Relaxed structures: RhNi4

In RhNi4, a fraction x of the Ni atoms was replaced by Pt. Every composition used one cell of 5 atoms with 4 of these sites, and the atoms and the lattice relaxed.

RhNi3Pt (Cm), spin-polarized, relaxed in PBEsol (VASP):
{"group": "Cm", "cell": {"a": 8.077, "b": 3.639, "c": 5.729, "beta": 134.14}, "sites": [["Ni", "2a", 0.1018, 0.5, 0.8041], ["Ni", "2a", 0.2981, 0.5, 0.3934], ["Ni", "2a", 0.3986, 0, 0.2022], ["Pt", "2a", 0.1954, 0, 0.5984], ["Rh", "2a", 0.0059, 0, 0.0019]]}

RhNi2Pt2 (C2/m), spin-polarized, relaxed in PBEsol (VASP):
{"group": "C2/m", "cell": {"a": 8.267, "b": 3.745, "c": 5.83, "beta": 133.93}, "sites": [["Ni", "4i", 0.1007, 0.5, 0.7986], ["Pt", "4i", 0.2028, 0, 0.6116], ["Rh", "2a", 0, 0, 0]]}

RhNiPt3 (Cm), spin-polarized, relaxed in PBEsol (VASP):
{"group": "Cm", "cell": {"a": 8.516, "b": 3.82, "c": 6.018, "beta": 134.89}, "sites": [["Ni", "2a", 0.2005, 0, 0.6], ["Pt", "2a", 0.0968, 0.5, 0.7953], ["Pt", "2a", 0.3023, 0.5, 0.4074], ["Pt", "2a", 0.4004, 0, 0.1937], ["Rh", "2a", 0.4999, 0.5, 0.0037]]}
